Relaxed structures: CdZn7S8

In CdZn7S8, one S atom in 16 (site 6 of 8) was replaced by Cl or As. All runs used one cell of 32 atoms, in which the atoms and the lattice relaxed.

CdZn7S8 (Pm), relaxed in SG4 (VASP):
{"group": "Pm", "cell": {"a": 6.632, "b": 3.817, "c": 12.555, "beta": 90.02}, "sites": [["Cd", "1a", 0.6659, 0, 0.5035], ["S", "1a", 0.3167, 0, 0.4331], ["S", "1a", 0.3322, 0, 0.9378], ["S", "1a", 0.664, 0, 0.1856], ["S", "1a", 0.6669, 0, 0.7017], ["S", "1b", 0.1657, 0.5, 0.687], ["S", "1b", 0.1692, 0.5, 0.1845], ["S", "1b", 0.835, 0.5, 0.9416], ["S", "1b", 0.8509, 0.5, 0.4261], ["Zn", "1a", 0.3291, 0, 0.7524], ["Zn", "1a", 0.3313, 0, 0.2477], ["Zn", "1a", 0.6647, 0, 0.9999], ["Zn", "1b", 0.1662, 0.5, 0.5002], ["Zn", "1b", 0.1684, 0.5, 0], ["Zn", "1b", 0.8359, 0.5, 0.2423], ["Zn", "1b", 0.8379, 0.5, 0.7567]]}

CdZn7S8 (Pm), relaxed in r2SCAN+rVV10 (our DFT code):
{"group": "Pm", "cell": {"a": 6.646, "b": 3.824, "c": 12.603, "beta": 90.03}, "sites": [["Cd", "1a", 0.666, 0, 0.5038], ["S", "1a", 0.317, 0, 0.4329], ["S", "1a", 0.3323, 0, 0.9377], ["S", "1a", 0.6639, 0, 0.1856], ["S", "1a", 0.6668, 0, 0.7016], ["S", "1b", 0.1656, 0.5, 0.6868], ["S", "1b", 0.169, 0.5, 0.1843], ["S", "1b", 0.8352, 0.5, 0.9414], ["S", "1b", 0.8508, 0.5, 0.426], ["Zn", "1a", 0.329, 0, 0.7525], ["Zn", "1a", 0.3312, 0, 0.2478], ["Zn", "1a", 0.6649, 0, 0.0001], ["Zn", "1b", 0.1661, 0.5, 0.4999], ["Zn", "1b", 0.1686, 0.5, 0.0002], ["Zn", "1b", 0.8357, 0.5, 0.2426], ["Zn", "1b", 0.8378, 0.5, 0.7568]]}

CdZn7S8 (Pm), relaxed in HSE06 (our DFT code):
{"group": "Pm", "cell": {"a": 6.717, "b": 3.868, "c": 12.701, "beta": 90.02}, "sites": [["Cd", "1a", 0.6661, 0, 0.5026], ["S", "1a", 0.3179, 0, 0.4335], ["S", "1a", 0.3324, 0, 0.938], ["S", "1a", 0.6643, 0, 0.186], ["S", "1a", 0.6669, 0, 0.7004], ["S", "1b", 0.1657, 0.5, 0.6873], ["S", "1b", 0.1688, 0.5, 0.1847], ["S", "1b", 0.8349, 0.5, 0.9413], ["S", "1b", 0.8497, 0.5, 0.4273], ["Zn", "1a", 0.3297, 0, 0.7523], ["Zn", "1a", 0.3312, 0, 0.2476], ["Zn", "1a", 0.6652, 0, 0], ["Zn", "1b", 0.166, 0.5, 0.4997], ["Zn", "1b", 0.1683, 0.5, 0.9999], ["Zn", "1b", 0.8357, 0.5, 0.2431], ["Zn", "1b", 0.837, 0.5, 0.7562]]}

Cl substituting for S (site 6 of 8) in CdZn7S8 (Pm), 1 in 16, relaxed in r2SCAN (our DFT code):
32
Lattice="0 -7.7113 0 -6.6816 -3.8556 0.0004 0.0006 3.8556 -12.8055" pbc="T T T"
Zn -2.229 -3.856 -12.801
Zn -2.216 0 -12.798
S -5.56 -5.754 -10.477
S -5.56 -1.958 -10.477
S -2.228 -3.856 -10.432
S -2.21 0 -10.431
Zn -4.466 0 -9.921
Zn -1.092 -1.941 -9.675
Zn -1.092 1.941 -9.675
Zn -4.444 -3.856 -9.645
Cl -4.711 -7.711 -7.458
S -1.007 -5.801 -7.341
S -4.514 -3.856 -7.281
S -1.007 -1.91 -7.341
Zn -5.638 -5.638 -6.325
Cd -2.189 -3.856 -6.299
Zn -5.638 -2.074 -6.325
Cd -2.296 0 -6.3
S -5.562 -9.643 -3.987
S -5.562 -5.78 -3.987
S -2.195 -7.711 -3.774
S -2.205 -3.856 -3.791
Zn -4.448 -7.711 -3.168
Zn -1.076 -5.785 -3.074
Zn -4.46 -3.856 -3.131
Zn -1.076 -1.926 -3.074
S -4.449 -7.711 -0.811
S -4.453 -3.856 -0.774
S -1.101 -5.783 -0.732
S -1.101 -1.929 -0.732
Zn -5.556 -9.623 -0.02
Zn -5.556 -5.8 -0.02

Cl substituting for S (site 6 of 8) in CdZn7S8 (Pm), 1 in 16, relaxed in PBEsol (our DFT code):
32
Lattice="0 -7.6779 0 -6.646 -3.8389 0.0069 0.0131 3.8389 -12.6807" pbc="T T T"
S -5.516 -5.735 -10.354
S -5.516 -1.943 -10.354
S -2.209 -3.839 -10.331
S -2.184 0 -10.326
Zn -4.423 0 -9.8
Zn -4.409 -3.839 -9.55
Zn -1.077 -1.934 -9.598
Zn -1.077 1.934 -9.598
Cl -4.623 -7.678 -7.297
S -0.992 -5.753 -7.273
S -0.992 -1.925 -7.273
S -4.484 -3.839 -7.201
Zn -5.6 -5.611 -6.257
Zn -5.6 -2.067 -6.257
Cd -2.19 0 -6.256
Cd -2.182 -3.839 -6.229
S -5.54 -9.604 -3.939
S -5.54 -5.752 -3.939
S -2.206 -7.678 -3.768
S -2.202 -3.839 -3.751
Zn -4.446 -7.678 -3.132
Zn -1.079 -5.764 -3.06
Zn -4.446 -3.839 -3.101
Zn -1.079 -1.914 -3.06
S -4.433 -7.678 -0.792
S -4.434 -3.839 -0.761
S -1.1 -5.761 -0.732
S -1.1 -1.917 -0.732
Zn -5.529 -9.586 -0.01
Zn -2.223 -7.678 0.001
Zn -5.529 -5.77 -0.01
Zn -2.209 -3.839 0.001

Cl substituting for S (site 6 of 8) in CdZn7S8 (Pm), 1 in 16, relaxed in SG4 (VASP):
32
Lattice="0 -7.6781 0 -6.6461 -3.839 0.0047 0.0089 3.839 -12.6805" pbc="T T T"
S -5.52 -5.732 -10.358
S -5.52 -1.946 -10.358
S -2.211 -3.839 -10.333
S -2.187 0 -10.326
Zn -4.429 0 -9.815
Zn -4.411 -3.839 -9.554
Zn -1.08 -1.935 -9.599
Zn -1.08 1.935 -9.599
Cl -4.644 -7.678 -7.316
S -0.993 -5.758 -7.275
S -0.993 -1.921 -7.275
S -4.481 -3.839 -7.205
Zn -5.602 -5.606 -6.258
Zn -5.602 -2.072 -6.258
Cd -2.21 0 -6.253
Cd -2.179 -3.839 -6.222
S -5.537 -9.603 -3.941
S -5.537 -5.753 -3.941
S -2.2 -7.678 -3.759
S -2.201 -3.839 -3.741
Zn -4.442 -7.678 -3.135
Zn -1.074 -5.763 -3.056
Zn -4.448 -3.839 -3.101
Zn -1.074 -1.915 -3.056
S -4.433 -7.678 -0.795
S -4.436 -3.839 -0.76
S -1.1 -5.76 -0.728
S -1.1 -1.918 -0.728
Zn -5.53 -9.585 -0.013
Zn -2.225 -7.678 -0.001
Zn -5.53 -5.771 -0.013
Zn -2.212 -3.839 0.002

Cl substituting for S (site 6 of 8) in CdZn7S8 (Pm), 1 in 16, relaxed in r2SCAN+rVV10 (our DFT code):
32
Lattice="0 -7.6726 0 -6.6472 -3.8363 -0.006 -0.0117 3.8363 -12.7562" pbc="T T T"
Zn -2.226 -3.836 -12.751
Zn -2.217 0 -12.745
S -5.545 -5.718 -10.446
S -2.223 -3.836 -10.391
S -5.545 -1.954 -10.446
S -2.212 0 -10.389
Zn -4.461 0 -9.897
Zn -4.428 -3.836 -9.608
Zn -1.097 -1.929 -9.628
Zn -1.097 1.929 -9.628
Cl -4.746 -7.673 -7.469
S -1.017 -5.79 -7.306
S -4.488 -3.836 -7.257
S -1.017 -1.882 -7.306
Zn -5.613 -5.61 -6.307
Cd -2.171 -3.836 -6.276
Zn -5.613 -2.063 -6.307
Cd -2.355 0 -6.272
S -5.526 -9.592 -3.98
S -5.526 -5.753 -3.98
S -2.166 -7.673 -3.756
S -2.188 -3.836 -3.778
Zn -4.411 -7.673 -3.165
Zn -1.06 -5.753 -3.061
Zn -4.435 -3.836 -3.126
Zn -1.06 -1.919 -3.061
S -4.42 -7.673 -0.816
S -4.429 -3.836 -0.777
S -1.094 -5.752 -0.729
S -1.094 -1.921 -0.729
Zn -5.525 -9.571 -0.027
Zn -5.525 -5.774 -0.027

Cl substituting for S (site 6 of 8) in CdZn7S8 (Pm), 1 in 16, relaxed in HSE06 (our DFT code):
32
Lattice="0 -7.7814 0 -6.7333 -3.8907 0.007 0.0132 3.8907 -12.8437" pbc="T T T"
Zn -2.24 -3.891 -12.839
S -5.59 -5.812 -10.491
S -2.236 -3.891 -10.456
S -5.59 -1.97 -10.491
S -2.211 0 -10.459
Zn -4.481 0 -9.942
Zn -4.469 -3.891 -9.671
Zn -1.09 -1.96 -9.71
Zn -1.09 1.96 -9.71
Cl -4.673 -7.781 -7.407
S -1.006 -5.833 -7.352
S -1.006 -1.948 -7.352
S -4.543 -3.891 -7.287
Zn -5.67 -5.69 -6.339
Cd -2.211 -3.891 -6.321
Zn -5.67 -2.092 -6.339
Cd -2.219 0 -6.336
S -5.615 -9.735 -3.988
S -5.615 -5.828 -3.988
S -2.232 -7.781 -3.82
S -2.233 -3.891 -3.81
Zn -4.501 -7.781 -3.177
Zn -1.1 -5.838 -3.097
Zn -4.501 -3.891 -3.136
Zn -1.1 -1.943 -3.097
S -4.49 -7.781 -0.805
S -4.491 -3.891 -0.765
S -1.116 -5.838 -0.739
S -1.116 -1.943 -0.739
Zn -5.604 -9.712 -0.016
Zn -5.604 -5.851 -0.016
Zn -2.235 -3.891 0

As substituting for S (site 6 of 8) in CdZn7S8 (Pm), 1 in 16, spin-polarized, relaxed in r2SCAN (our DFT code):
32
Lattice="0 -7.7119 0 -6.6336 -3.8559 0.0065 0.0122 3.8559 -12.7646" pbc="T T T"
Zn -2.216 -3.856 -12.745
S -5.5 -5.767 -10.455
S -5.5 -1.945 -10.455
S -2.206 -3.856 -10.386
S -2.19 0 -10.424
Zn -1.066 -1.921 -9.673
Zn -4.423 0 -9.671
Zn -1.066 1.921 -9.673
Zn -4.435 -3.856 -9.609
As -4.576 -7.712 -7.291
S -0.971 -5.794 -7.324
S -0.971 -1.918 -7.324
S -4.524 -3.856 -7.241
Zn -5.505 -5.739 -6.306
Cd -2.196 -3.856 -6.339
Zn -5.505 -1.973 -6.306
Cd -2.209 0 -6.298
S -5.538 -9.659 -3.95
S -5.538 -5.765 -3.95
S -2.198 -7.712 -3.797
S -2.203 -3.856 -3.822
Zn -4.453 -7.712 -3.16
Zn -1.09 -5.781 -3.083
Zn -4.439 -3.856 -3.114
Zn -1.09 -1.931 -3.083
S -4.432 -7.712 -0.811
S -1.114 -5.787 -0.752
S -4.435 -3.856 -0.778
S -1.114 -1.924 -0.752
Zn -5.524 -9.626 -0.014
Zn -5.524 -5.797 -0.014
Zn -2.214 -3.856 0.002

As substituting for S (site 6 of 8) in CdZn7S8 (Pm), 1 in 16, spin-polarized, relaxed in PBEsol (our DFT code):
32
Lattice="0 -7.661 0 -6.5865 -3.8305 0.0056 0.0106 3.8305 -12.6836" pbc="T T T"
Zn -2.201 -3.83 -12.663
S -5.462 -5.727 -10.39
S -5.462 -1.934 -10.39
S -2.175 0 -10.356
S -2.191 -3.83 -10.319
Zn -1.059 -1.909 -9.607
Zn -4.394 0 -9.62
Zn -1.059 1.909 -9.607
Zn -4.404 -3.83 -9.545
As -4.554 -7.661 -7.25
S -0.966 -5.755 -7.275
S -0.966 -1.906 -7.275
S -4.492 -3.83 -7.196
Zn -5.467 -5.697 -6.255
Cd -2.182 -3.83 -6.301
Zn -5.467 -1.964 -6.255
Cd -2.203 0 -6.267
S -5.497 -9.596 -3.921
S -5.497 -5.726 -3.921
S -2.18 -7.661 -3.783
S -2.187 -3.83 -3.804
Zn -4.417 -7.661 -3.144
Zn -1.084 -5.743 -3.067
Zn -4.405 -3.83 -3.092
Zn -1.084 -1.918 -3.067
S -4.398 -7.661 -0.81
S -4.403 -3.83 -0.77
S -1.107 -5.75 -0.749
S -1.107 -1.911 -0.749
Zn -5.485 -9.561 -0.017
Zn -5.485 -5.761 -0.017
Zn -2.197 -3.83 0.003

As substituting for S (site 6 of 8) in CdZn7S8 (Pm), 1 in 16, spin-polarized, relaxed in r2SCAN+rVV10 (our DFT code):
32
Lattice="0 -7.6777 0 -6.6025 -3.8389 0.0067 0.0127 3.8389 -12.7228" pbc="T T T"
Zn -2.206 -3.839 -12.701
S -5.473 -5.74 -10.422
S -2.195 -3.839 -10.352
S -5.473 -1.937 -10.422
S -2.179 0 -10.391
Zn -4.414 -3.839 -9.573
Zn -1.06 -1.913 -9.641
Zn -4.402 0 -9.642
Zn -1.06 1.913 -9.641
As -4.557 -7.678 -7.271
S -0.965 -5.769 -7.303
S -0.965 -1.908 -7.303
S -4.502 -3.839 -7.219
Zn -5.478 -5.713 -6.281
Cd -2.184 -3.839 -6.316
Zn -5.478 -1.964 -6.281
Cd -2.201 0 -6.275
S -5.512 -9.616 -3.938
S -5.512 -5.739 -3.938
S -2.187 -7.678 -3.784
S -2.192 -3.839 -3.81
Zn -4.433 -7.678 -3.151
Zn -1.084 -5.756 -3.072
Zn -4.419 -3.839 -3.102
Zn -1.084 -1.922 -3.072
S -4.411 -7.678 -0.811
S -4.415 -3.839 -0.776
S -1.109 -5.762 -0.75
S -1.109 -1.915 -0.75
Zn -5.498 -9.583 -0.014
Zn -5.498 -5.772 -0.014
Zn -2.204 -3.839 0.003
